Relaxed structures: MgSc2SnN4

In MgSc2SnN4, one Sc atom in 8 (site 1 of 2) was replaced by Ti, Cd or Hf. All runs used one cell of 32 atoms, in which the atoms and the lattice relaxed.

MgSc2SnN4 (Pmm2), relaxed in r2SCAN:
{"group": "Pmm2", "cell": {"a": 3.64, "b": 4.524, "c": 6.457}, "sites": [["Mg", "1b", 0, 0.5, 0.6596], ["N", "1a", 0, 0, 0.6713], ["N", "1b", 0, 0.5, 0.0054], ["N", "1c", 0.5, 0, 0.1635], ["N", "1d", 0.5, 0.5, 0.4929], ["Sc", "1a", 0, 0, 0.9878], ["Sc", "1c", 0.5, 0, 0.5092], ["Sn", "1d", 0.5, 0.5, 0.177]]}

MgSc2SnN4 (Pmm2), relaxed in r2SCAN+rVV10:
{"group": "Pmm2", "cell": {"a": 3.631, "b": 4.516, "c": 6.445}, "sites": [["Mg", "1b", 0, 0.5, 0.66], ["N", "1a", 0, 0, 0.6713], ["N", "1b", 0, 0.5, 0.0049], ["N", "1c", 0.5, 0, 0.1637], ["N", "1d", 0.5, 0.5, 0.4932], ["Sc", "1a", 0, 0, 0.9877], ["Sc", "1c", 0.5, 0, 0.509], ["Sn", "1d", 0.5, 0.5, 0.177]]}

MgSc2SnN4 (Pmm2), relaxed in HISS:
{"group": "Pmm2", "cell": {"a": 3.62, "b": 4.484, "c": 6.436}, "sites": [["Mg", "1b", 0, 0.5, 0.659], ["N", "1a", 0, 0, 0.6717], ["N", "1b", 0, 0.5, 0.0096], ["N", "1c", 0.5, 0, 0.1632], ["N", "1d", 0.5, 0.5, 0.4898], ["Sc", "1a", 0, 0, 0.9877], ["Sc", "1c", 0.5, 0, 0.5089], ["Sn", "1d", 0.5, 0.5, 0.1767]]}

Ti substituting for Sc (site 1 of 2) in MgSc2SnN4 (Pmm2), 1 in 8, relaxed in r2SCAN:
{"group": "Fmm2", "cell": {"a": 9.046, "b": 14.753, "c": 12.708}, "sites": [["Mg", "8b", 0.25, 0.25, 0.1413], ["Mg", "8d", 0.248, 0, 0.1384], ["N", "4a", 0, 0, 0.135], ["N", "4a", 0, 0, 0.6243], ["N", "8b", 0.25, 0.25, 0.4675], ["N", "8c", 0, 0.1182, 0.3958], ["N", "8c", 0, 0.1253, 0.8886], ["N", "8c", 0, 0.2492, 0.1374], ["N", "8d", 0.2446, 0, 0.4678], ["N", "16e", 0.2494, 0.1238, 0.7218], ["Sc", "4a", 0, 0, 0.975], ["Sc", "8c", 0, 0.1234, 0.2164], ["Sc", "8c", 0, 0.126, 0.7137], ["Sc", "8c", 0, 0.2488, 0.4771], ["Sn", "16e", 0.2483, 0.1247, 0.8837], ["Ti", "4a", 0, 0, 0.4767]]}

Ti substituting for Sc (site 1 of 2) in MgSc2SnN4 (Pmm2), 1 in 8, relaxed in PBEsol:
{"group": "Fmm2", "cell": {"a": 9.019, "b": 14.694, "c": 12.676}, "sites": [["Mg", "8b", 0.25, 0.25, 0.2999], ["Mg", "8d", 0.2481, 0, 0.8026], ["N", "4a", 0, 0, 0.3163], ["N", "4a", 0, 0, 0.8059], ["N", "8b", 0.25, 0.25, 0.4728], ["N", "8c", 0, 0.1182, 0.5451], ["N", "8c", 0, 0.1254, 0.0524], ["N", "8c", 0, 0.2492, 0.8035], ["N", "8d", 0.2444, 0, 0.4726], ["N", "16e", 0.2494, 0.1239, 0.2195], ["Sc", "4a", 0, 0, 0.966], ["Sc", "8c", 0, 0.1234, 0.7244], ["Sc", "8c", 0, 0.1259, 0.2271], ["Sc", "8c", 0, 0.2488, 0.4638], ["Sn", "16e", 0.2483, 0.1248, 0.0573], ["Ti", "4a", 0, 0, 0.4642]]}

Ti substituting for Sc (site 1 of 2) in MgSc2SnN4 (Pmm2), 1 in 8, relaxed in r2SCAN+rVV10:
{"group": "Fmm2", "cell": {"a": 9.029, "b": 14.722, "c": 12.68}, "sites": [["Mg", "8b", 0.25, 0.25, 0.2003], ["Mg", "8d", 0.248, 0, 0.1975], ["N", "4a", 0, 0, 0.1941], ["N", "4a", 0, 0, 0.6836], ["N", "8b", 0.25, 0.25, 0.0268], ["N", "8c", 0, 0.1182, 0.4548], ["N", "8c", 0, 0.1253, 0.9476], ["N", "8c", 0, 0.2492, 0.1965], ["N", "8d", 0.2446, 0, 0.5271], ["N", "16e", 0.2494, 0.1238, 0.7808], ["Sc", "4a", 0, 0, 0.034], ["Sc", "8c", 0, 0.1234, 0.2755], ["Sc", "8c", 0, 0.1259, 0.7728], ["Sc", "8c", 0, 0.2488, 0.5362], ["Sn", "16e", 0.2483, 0.1247, 0.9428], ["Ti", "4a", 0, 0, 0.5358]]}

Cd substituting for Sc (site 1 of 2) in MgSc2SnN4 (Pmm2), 1 in 8, spin-polarized, relaxed in r2SCAN:
{"group": "Fmm2", "cell": {"a": 9.06, "b": 14.582, "c": 13.0}, "sites": [["Cd", "4a", 0, 0, 0.4587], ["Mg", "8b", 0.25, 0.25, 0.3014], ["Mg", "8d", 0.2483, 0, 0.299], ["N", "4a", 0, 0, 0.2923], ["N", "4a", 0, 0, 0.8072], ["N", "8b", 0.25, 0.25, 0.4731], ["N", "8c", 0, 0.1249, 0.0519], ["N", "8c", 0, 0.1303, 0.5583], ["N", "8c", 0, 0.2494, 0.8068], ["N", "8d", 0.2454, 0, 0.9734], ["N", "16e", 0.25, 0.1257, 0.2174], ["Sc", "4a", 0, 0, 0.9651], ["Sc", "8c", 0, 0.1249, 0.7264], ["Sc", "8c", 0, 0.1271, 0.2226], ["Sc", "8c", 0, 0.2495, 0.9648], ["Sn", "16e", 0.2475, 0.1254, 0.5598]]}

Cd substituting for Sc (site 1 of 2) in MgSc2SnN4 (Pmm2), 1 in 8, spin-polarized, relaxed in PBEsol:
{"group": "Fmm2", "cell": {"a": 9.04, "b": 14.53, "c": 12.95}, "sites": [["Cd", "4a", 0, 0, 0.5422], ["Mg", "8b", 0.25, 0.25, 0.1981], ["Mg", "8d", 0.2487, 0, 0.7], ["N", "4a", 0, 0, 0.1927], ["N", "4a", 0, 0, 0.709], ["N", "8b", 0.25, 0.25, 0.0276], ["N", "8c", 0, 0.1253, 0.948], ["N", "8c", 0, 0.1303, 0.4416], ["N", "8c", 0, 0.2491, 0.1934], ["N", "8d", 0.2443, 0, 0.027], ["N", "16e", 0.2499, 0.1256, 0.7819], ["Sc", "4a", 0, 0, 0.0348], ["Sc", "8c", 0, 0.1247, 0.2739], ["Sc", "8c", 0, 0.1273, 0.7779], ["Sc", "8c", 0, 0.2497, 0.0351], ["Sn", "16e", 0.2477, 0.1252, 0.4403]]}

Cd substituting for Sc (site 1 of 2) in MgSc2SnN4 (Pmm2), 1 in 8, spin-polarized, relaxed in r2SCAN+rVV10:
{"group": "Fmm2", "cell": {"a": 9.041, "b": 14.543, "c": 12.974}, "sites": [["Cd", "4a", 0, 0, 0.4822], ["Mg", "8b", 0.25, 0.25, 0.1393], ["Mg", "8d", 0.2482, 0, 0.6416], ["N", "4a", 0, 0, 0.1336], ["N", "4a", 0, 0, 0.6485], ["N", "8b", 0.25, 0.25, 0.468], ["N", "8c", 0, 0.1249, 0.8889], ["N", "8c", 0, 0.1302, 0.3826], ["N", "8c", 0, 0.2494, 0.1341], ["N", "8d", 0.2454, 0, 0.9679], ["N", "16e", 0.25, 0.1257, 0.7234], ["Sc", "4a", 0, 0, 0.9758], ["Sc", "8c", 0, 0.1248, 0.2146], ["Sc", "8c", 0, 0.1271, 0.7183], ["Sc", "8c", 0, 0.2496, 0.9762], ["Sn", "16e", 0.2475, 0.1254, 0.3811]]}

Cd substituting for Sc (site 1 of 2) in MgSc2SnN4 (Pmm2), 1 in 8, spin-polarized, relaxed in HSE06:
{"group": "Fmm2", "cell": {"a": 9.042, "b": 14.541, "c": 12.984}, "sites": [["Cd", "4a", 0, 0, 0.5417], ["Mg", "8b", 0.25, 0.25, 0.1987], ["Mg", "8d", 0.249, 0, 0.701], ["N", "4a", 0, 0, 0.1928], ["N", "4a", 0, 0, 0.708], ["N", "8b", 0.25, 0.25, 0.0261], ["N", "8c", 0, 0.125, 0.9481], ["N", "8c", 0, 0.1306, 0.4415], ["N", "8c", 0, 0.2495, 0.1931], ["N", "8d", 0.2444, 0, 0.0254], ["N", "16e", 0.25, 0.1257, 0.7831], ["Sc", "4a", 0, 0, 0.035], ["Sc", "8c", 0, 0.1251, 0.2737], ["Sc", "8c", 0, 0.1272, 0.7776], ["Sc", "8c", 0, 0.2495, 0.0353], ["Sn", "16e", 0.2474, 0.1253, 0.4402]]}

Cd substituting for Sc (site 1 of 2) in MgSc2SnN4 (Pmm2), 1 in 8, spin-polarized, relaxed in HISS:
{"group": "Fmm2", "cell": {"a": 8.971, "b": 14.58, "c": 12.912}, "sites": [["Cd", "4a", 0, 0, 0.4669], ["Mg", "8b", 0.25, 0.25, 0.3006], ["Mg", "8d", 0.2494, 0, 0.798], ["N", "4a", 0, 0, 0.297], ["N", "4a", 0, 0, 0.8059], ["N", "8b", 0.25, 0.25, 0.475], ["N", "8c", 0, 0.124, 0.0518], ["N", "8c", 0, 0.1323, 0.5581], ["N", "8c", 0, 0.2497, 0.8066], ["N", "8d", 0.2486, 0, 0.9744], ["N", "16e", 0.2486, 0.1254, 0.2154], ["Sc", "4a", 0, 0, 0.9636], ["Sc", "8c", 0, 0.1252, 0.7259], ["Sc", "8c", 0, 0.1306, 0.2229], ["Sc", "8c", 0, 0.2486, 0.9655], ["Sn", "16e", 0.247, 0.1256, 0.5589]]}

Hf substituting for Sc (site 1 of 2) in MgSc2SnN4 (Pmm2), 1 in 8, relaxed in r2SCAN:
{"group": "Fmm2", "cell": {"a": 9.08, "b": 14.874, "c": 12.773}, "sites": [["Hf", "4a", 0, 0, 0.5337], ["Mg", "8b", 0.25, 0.25, 0.1999], ["Mg", "8d", 0.2468, 0, 0.201], ["N", "4a", 0, 0, 0.1951], ["N", "4a", 0, 0, 0.6917], ["N", "8b", 0.25, 0.25, 0.0264], ["N", "8c", 0, 0.123, 0.4507], ["N", "8c", 0, 0.125, 0.9486], ["N", "8c", 0, 0.25, 0.1956], ["N", "8d", 0.2474, 0, 0.5261], ["N", "16e", 0.2497, 0.1248, 0.7809], ["Sc", "4a", 0, 0, 0.035], ["Sc", "8c", 0, 0.125, 0.2741], ["Sc", "8c", 0, 0.126, 0.7739], ["Sc", "8c", 0, 0.2498, 0.536], ["Sn", "16e", 0.2466, 0.1262, 0.9421]]}

Hf substituting for Sc (site 1 of 2) in MgSc2SnN4 (Pmm2), 1 in 8, relaxed in PBEsol:
{"group": "Fmm2", "cell": {"a": 9.053, "b": 14.818, "c": 12.736}, "sites": [["Hf", "4a", 0, 0, 0.4663], ["Mg", "8b", 0.25, 0.25, 0.3003], ["Mg", "8d", 0.2469, 0, 0.7992], ["N", "4a", 0, 0, 0.3079], ["N", "4a", 0, 0, 0.8049], ["N", "8b", 0.25, 0.25, 0.473], ["N", "8c", 0, 0.1232, 0.5494], ["N", "8c", 0, 0.125, 0.0513], ["N", "8c", 0, 0.25, 0.8044], ["N", "8d", 0.2475, 0, 0.4733], ["N", "16e", 0.2497, 0.1249, 0.2195], ["Sc", "4a", 0, 0, 0.965], ["Sc", "8c", 0, 0.125, 0.7258], ["Sc", "8c", 0, 0.126, 0.2259], ["Sc", "8c", 0, 0.2498, 0.464], ["Sn", "16e", 0.2467, 0.1262, 0.058]]}

Hf substituting for Sc (site 1 of 2) in MgSc2SnN4 (Pmm2), 1 in 8, relaxed in r2SCAN+rVV10:
{"group": "Fmm2", "cell": {"a": 9.063, "b": 14.843, "c": 12.741}, "sites": [["Hf", "4a", 0, 0, 0.4663], ["Mg", "8b", 0.25, 0.25, 0.3002], ["Mg", "8d", 0.2468, 0, 0.7991], ["N", "4a", 0, 0, 0.3082], ["N", "4a", 0, 0, 0.8048], ["N", "8b", 0.25, 0.25, 0.4734], ["N", "8c", 0, 0.1231, 0.5494], ["N", "8c", 0, 0.125, 0.0514], ["N", "8c", 0, 0.25, 0.8043], ["N", "8d", 0.2474, 0, 0.4737], ["N", "16e", 0.2497, 0.1248, 0.2193], ["Sc", "4a", 0, 0, 0.965], ["Sc", "8c", 0, 0.125, 0.7259], ["Sc", "8c", 0, 0.1259, 0.2261], ["Sc", "8c", 0, 0.2498, 0.464], ["Sn", "16e", 0.2466, 0.1262, 0.0579]]}
